Relaxed structures: KAgF6

In KAgF6 at 1.5 GPa, every K atom was replaced by Na, Rb or Cs. Each began in the structure of KAgF6, and the atoms and the lattice relaxed at 1.5 GPa within its symmetry.

KAgF6 (R-3m), at 1.5 GPa, relaxed in r2SCAN (our DFT code):
{"group": "R-3m", "cell": {"a": 7.436, "c": 7.036}, "sites": [["Ag", "3b", 0, 0, 0.5], ["F", "18h", 0.099, 0.5495, 0.3279], ["K", "3a", 0, 0, 0]]}

KAgF6 (R-3m), at 1.5 GPa, relaxed in PBEsol (our DFT code):
{"group": "R-3m", "cell": {"a": 7.488, "c": 7.061}, "sites": [["Ag", "3b", 0, 0, 0.5], ["F", "18h", 0.1006, 0.5503, 0.3278], ["K", "3a", 0, 0, 0]]}

KAgF6 (R-3m), at 1.5 GPa, relaxed in vdW-DF-cx (SIESTA):
{"group": "R-3m", "cell": {"a": 7.532, "c": 7.068}, "sites": [["Ag", "3b", 0, 0, 0.5], ["F", "18h", 0.0979, 0.5489, 0.3317], ["K", "3a", 0, 0, 0]]}

NaAgF6 (R-3m), at 1.5 GPa, relaxed in r2SCAN (our DFT code):
{"group": "R-3m", "cell": {"a": 7.249, "c": 6.623}, "sites": [["Ag", "3b", 0, 0, 0.5], ["F", "18h", 0.0959, 0.5479, 0.3417], ["Na", "3a", 0, 0, 0]]}

NaAgF6 (R-3m), at 1.5 GPa, relaxed in PBEsol (our DFT code):
{"group": "R-3m", "cell": {"a": 7.337, "c": 6.601}, "sites": [["Ag", "3b", 0, 0, 0.5], ["F", "18h", 0.0983, 0.5492, 0.3427], ["Na", "3a", 0, 0, 0]]}

NaAgF6 (R-3m), at 1.5 GPa, relaxed in vdW-DF-cx (SIESTA):
{"group": "R-3m", "cell": {"a": 7.299, "c": 6.707}, "sites": [["Ag", "3b", 0, 0, 0.5], ["F", "18h", 0.0929, 0.5465, 0.3449], ["Na", "3a", 0, 0, 0]]}

RbAgF6 (R-3m), at 1.5 GPa, relaxed in r2SCAN (our DFT code):
{"group": "R-3m", "cell": {"a": 7.589, "c": 7.319}, "sites": [["Ag", "3b", 0, 0, 0.5], ["F", "18h", 0.1025, 0.5512, 0.32], ["Rb", "3a", 0, 0, 0]]}

RbAgF6 (R-3m), at 1.5 GPa, relaxed in PBEsol (our DFT code):
{"group": "R-3m", "cell": {"a": 7.618, "c": 7.338}, "sites": [["Ag", "3b", 0, 0, 0.5], ["F", "18h", 0.1035, 0.5517, 0.3202], ["Rb", "3a", 0, 0, 0]]}

RbAgF6 (R-3m), at 1.5 GPa, relaxed in vdW-DF-cx (SIESTA):
{"group": "R-3m", "cell": {"a": 7.679, "c": 7.329}, "sites": [["Ag", "3b", 0, 0, 0.5], ["F", "18h", 0.1012, 0.5506, 0.3242], ["Rb", "3a", 0, 0, 0]]}

CsAgF6 (R-3m), at 1.5 GPa, relaxed in r2SCAN (our DFT code):
{"group": "R-3m", "cell": {"a": 7.793, "c": 7.721}, "sites": [["Ag", "3b", 0, 0, 0.5], ["Cs", "3a", 0, 0, 0], ["F", "18h", 0.107, 0.5535, 0.3105]]}

CsAgF6 (R-3m), at 1.5 GPa, relaxed in PBEsol (our DFT code):
{"group": "R-3m", "cell": {"a": 7.777, "c": 7.708}, "sites": [["Ag", "3b", 0, 0, 0.5], ["Cs", "3a", 0, 0, 0], ["F", "18h", 0.1067, 0.5533, 0.3113]]}

CsAgF6 (R-3m), at 1.5 GPa, relaxed in vdW-DF-cx (SIESTA):
{"group": "R-3m", "cell": {"a": 7.805, "c": 7.655}, "sites": [["Ag", "3b", 0, 0, 0.5], ["Cs", "3a", 0, 0, 0], ["F", "18h", 0.1034, 0.5517, 0.3159]]}
